Relaxed structures: Ag6Cu

In Ag6Cu, every Ag atom was replaced by Pd, Cd or Hg. Each began in the structure of Ag6Cu, and the atoms and the lattice relaxed within its symmetry.

Ag6Cu (R-3), relaxed in vdW-DF3-opt1 (Quantum ESPRESSO):
{"group": "R-3", "cell": {"a": 7.519, "c": 6.95}, "sites": [["Ag", "18f", 0.0506, 0.2389, 0.6707], ["Cu", "3a", 0, 0, 0]]}

Ag6Cu (R-3), relaxed in AM05 (VASP):
{"group": "R-3", "cell": {"a": 7.479, "c": 6.916}, "sites": [["Ag", "18f", 0.0505, 0.239, 0.6705], ["Cu", "3a", 0, 0, 0]]}

Ag6Cu (R-3), relaxed in r2SCAN+SOC (our DFT code):
{"group": "R-3", "cell": {"a": 7.564, "c": 6.991}, "sites": [["Ag", "18f", 0.0508, 0.239, 0.671], ["Cu", "3a", 0, 0, 0]]}

Pd6Cu (R-3), relaxed in r2SCAN (our DFT code):
{"group": "R-3", "cell": {"a": 7.249, "c": 6.691}, "sites": [["Cu", "3a", 0, 0, 0], ["Pd", "18f", 0.0511, 0.2396, 0.6687]]}

Pd6Cu (R-3), relaxed in PBEsol (our DFT code):
{"group": "R-3", "cell": {"a": 7.19, "c": 6.641}, "sites": [["Cu", "3a", 0, 0, 0], ["Pd", "18f", 0.0505, 0.2395, 0.6684]]}

Pd6Cu (R-3), relaxed in vdW-DF3-opt1 (Quantum ESPRESSO):
{"group": "R-3", "cell": {"a": 7.228, "c": 6.675}, "sites": [["Cu", "3a", 0, 0, 0], ["Pd", "18f", 0.0507, 0.2395, 0.6686]]}

Pd6Cu (R-3), relaxed in AM05 (VASP):
{"group": "R-3", "cell": {"a": 7.18, "c": 6.631}, "sites": [["Cu", "3a", 0, 0, 0], ["Pd", "18f", 0.0505, 0.2395, 0.6683]]}

Pd6Cu (R-3), relaxed in r2SCAN+SOC (our DFT code):
{"group": "R-3", "cell": {"a": 7.249, "c": 6.689}, "sites": [["Cu", "3a", 0, 0, 0], ["Pd", "18f", 0.0512, 0.2396, 0.6686]]}

Pd6Cu (R-3), relaxed in HSE06 (our DFT code):
{"group": "R-3", "cell": {"a": 7.275, "c": 6.677}, "sites": [["Cu", "3a", 0, 0, 0], ["Pd", "18f", 0.0528, 0.2399, 0.6686]]}

Cd6Cu (R-3), relaxed in PBEsol (our DFT code) (doubtful: it relaxed to a cell whose proportions differ from the given one's by over 8%):
{"group": "R-3", "cell": {"a": 7.685, "c": 7.941}, "sites": [["Cd", "18f", 0.053, 0.2419, 0.6781], ["Cu", "3a", 0, 0, 0]]}

Cd6Cu (R-3), relaxed in vdW-DF3-opt1 (Quantum ESPRESSO):
{"group": "R-3", "cell": {"a": 7.648, "c": 8.126}, "sites": [["Cd", "18f", 0.0532, 0.2426, 0.6792], ["Cu", "3a", 0, 0, 0]]}

Cd6Cu (R-3), relaxed in AM05 (VASP) (doubtful: it relaxed to a cell whose proportions differ from the given one's by over 8%):
{"group": "R-3", "cell": {"a": 7.737, "c": 7.897}, "sites": [["Cd", "18f", 0.053, 0.2417, 0.6773], ["Cu", "3a", 0, 0, 0]]}

Cd6Cu (R-3), relaxed in r2SCAN+SOC (our DFT code):
{"group": "R-3", "cell": {"a": 7.609, "c": 8.628}, "sites": [["Cd", "18f", 0.0508, 0.2434, 0.6877], ["Cu", "3a", 0, 0, 0]]}

Cd6Cu (R-3), relaxed in HSE06 (our DFT code):
{"group": "R-3", "cell": {"a": 7.739, "c": 8.452}, "sites": [["Cd", "18f", 0.0517, 0.2427, 0.6821], ["Cu", "3a", 0, 0, 0]]}

Hg6Cu (R-3m), unstable to distortion according to a learned potential, relaxed in PBEsol (our DFT code) (doubtful: two programs disagree under PBEsol):
{"group": "R-3m", "cell": {"a": 7.817, "c": 8.542}, "sites": [["Cu", "3a", 0, 0, 0], ["Hg", "18h", 0.0857, 0.5429, 0.3364]]}

Hg6Cu (R-3m), unstable to distortion according to a learned potential, relaxed in vdW-DF3-opt1 (Quantum ESPRESSO):
{"group": "R-3m", "cell": {"a": 7.909, "c": 8.565}, "sites": [["Cu", "3a", 0, 0, 0], ["Hg", "18h", 0.0854, 0.5427, 0.3356]]}

Hg6Cu (R-3m), unstable to distortion according to a learned potential, relaxed in AM05 (VASP):
{"group": "R-3m", "cell": {"a": 7.866, "c": 8.576}, "sites": [["Cu", "3a", 0, 0, 0], ["Hg", "18h", 0.0857, 0.5428, 0.3364]]}

Hg6Cu (R-3m), unstable to distortion according to a learned potential, relaxed in r2SCAN+SOC (our DFT code):
{"group": "R-3m", "cell": {"a": 7.765, "c": 9.08}, "sites": [["Cu", "3a", 0, 0, 0], ["Hg", "18h", 0.0856, 0.5428, 0.3416]]}

Hg6Cu (R-3m), unstable to distortion according to a learned potential, relaxed in HSE06 (our DFT code):
{"group": "R-3m", "cell": {"a": 7.948, "c": 8.9}, "sites": [["Cu", "3a", 0, 0, 0], ["Hg", "18h", 0.0861, 0.5431, 0.3403]]}

Cd6Cu (R-3), held on the lattice of Ag6Cu, relaxed in r2SCAN (our DFT code):
{"group": "R-3", "cell": {"a": 7.566, "c": 6.994}, "sites": [["Cd", "18f", 0.0516, 0.2392, 0.6732], ["Cu", "3a", 0, 0, 0]]}

Cd6Cu (R-3), held on the lattice of Ag6Cu, relaxed in PBEsol (our DFT code):
{"group": "R-3", "cell": {"a": 7.481, "c": 6.918}, "sites": [["Cd", "18f", 0.0515, 0.2391, 0.6729], ["Cu", "3a", 0, 0, 0]]}

Cd6Cu (R-3), held on the lattice of Ag6Cu, relaxed in vdW-DF3-opt1 (Quantum ESPRESSO):
{"group": "R-3", "cell": {"a": 7.519, "c": 6.95}, "sites": [["Cd", "18f", 0.0516, 0.2391, 0.673], ["Cu", "3a", 0, 0, 0]]}

Cd6Cu (R-3), held on the lattice of Ag6Cu, relaxed in AM05 (VASP):
{"group": "R-3", "cell": {"a": 7.479, "c": 6.916}, "sites": [["Cd", "18f", 0.0514, 0.2391, 0.6728], ["Cu", "3a", 0, 0, 0]]}

Cd6Cu (R-3), held on the lattice of Ag6Cu, relaxed in r2SCAN+SOC (our DFT code):
{"group": "R-3", "cell": {"a": 7.564, "c": 6.991}, "sites": [["Cd", "18f", 0.0516, 0.2392, 0.6731], ["Cu", "3a", 0, 0, 0]]}

Cd6Cu (R-3), held on the lattice of Ag6Cu, relaxed in HSE06 (our DFT code):
{"group": "R-3", "cell": {"a": 7.634, "c": 7.064}, "sites": [["Cd", "18f", 0.0514, 0.2391, 0.673], ["Cu", "3a", 0, 0, 0]]}
